Relaxed structures: BiGaO3

In BiGaO3, a fraction x of the Bi atoms was replaced by Sb. Every composition used one cell of 10 atoms with 2 of these sites, and the atoms and the lattice relaxed.

BiGaO3 (Cm), relaxed in PBEsol (VASP):
{"group": "Cm", "cell": {"a": 5.225, "b": 5.203, "c": 4.759, "beta": 92.31}, "sites": [["Bi", "2a", 0.4653, 0.5, 0.9588], ["Ga", "2a", 0.4292, 0, 0.5174], ["O", "2a", 0.4074, 0, 0.1328], ["O", "4b", 0.1789, 0.2484, 0.6599]]}

BiSbGa2O6 (Cm), unstable to distortion according to a learned potential, relaxed in PBEsol (VASP):
{"group": "Cm", "cell": {"a": 10.529, "b": 5.211, "c": 5.243, "beta": 116.33}, "sites": [["Bi", "2a", 0.484, 0, 0.4972], ["Ga", "2a", 0.2592, 0.5, 0.3266], ["Ga", "2a", 0.26, 0, 0.8385], ["O", "2a", 0.0651, 0, 0.6779], ["O", "2a", 0.0662, 0.5, 0.1619], ["O", "4b", 0.3304, 0.2573, 0.6601], ["O", "4b", 0.3308, 0.248, 0.1545], ["Sb", "2a", 0.472, 0.5, 0.978]]}

BiSbGa2O6 (Cm), unstable to distortion according to a learned potential, relaxed in r2SCAN (VASP):
{"group": "Cm", "cell": {"a": 10.494, "b": 5.262, "c": 5.299, "beta": 116.64}, "sites": [["Bi", "2a", 0.0163, 0.5, 0.5133], ["Ga", "2a", 0.237, 0.5, 0.1579], ["Ga", "2a", 0.2394, 0, 0.6733], ["O", "2a", 0.4337, 0, 0.8347], ["O", "2a", 0.4341, 0.5, 0.3172], ["O", "4b", 0.1704, 0.2406, 0.3368], ["O", "4b", 0.1717, 0.2549, 0.8428], ["Sb", "2a", 0.0266, 0, 0.0352]]}

SbGaO3 (Cm), relaxed in HSE06 (VASP):
{"group": "Cm", "cell": {"a": 5.355, "b": 5.278, "c": 4.691, "beta": 94.7}, "sites": [["Ga", "2a", 0.427, 0, 0.526], ["O", "2a", 0.3842, 0, 0.1351], ["O", "4b", 0.1608, 0.2384, 0.6581], ["Sb", "2a", 0.0272, 0, 0.9516]]}

SbGaO3 (Cm), relaxed in PBEsol (VASP):
{"group": "Cm", "cell": {"a": 5.292, "b": 5.234, "c": 4.675, "beta": 94.15}, "sites": [["Ga", "2a", 0.426, 0, 0.5228], ["O", "2a", 0.3886, 0, 0.1296], ["O", "4b", 0.1655, 0.2413, 0.6608], ["Sb", "2a", 0.0142, 0, 0.9549]]}
